Relaxed structures: InP

In InP, every In atom was replaced by Al or Ga. Each began in the structure of InP, and the atoms and the lattice relaxed within its symmetry.

GaP (F-43m), held on the lattice of InP, relaxed in PBE (our DFT code):
{"group": "F-43m", "cell": {"a": 5.959}, "sites": [["Ga", "4a", 0, 0, 0], ["P", "4c", 0.25, 0.25, 0.25]]}

GaP (F-43m), held on the lattice of InP, relaxed in PBEsol+D3(BJ) (GPAW):
{"group": "F-43m", "cell": {"a": 5.82}, "sites": [["Ga", "4a", 0, 0, 0], ["P", "4c", 0.25, 0.25, 0.25]]}

GaP (F-43m), held on the lattice of InP, relaxed in r2SCAN (VASP):
{"group": "F-43m", "cell": {"a": 5.905}, "sites": [["Ga", "4a", 0, 0, 0], ["P", "4c", 0.25, 0.25, 0.25]]}
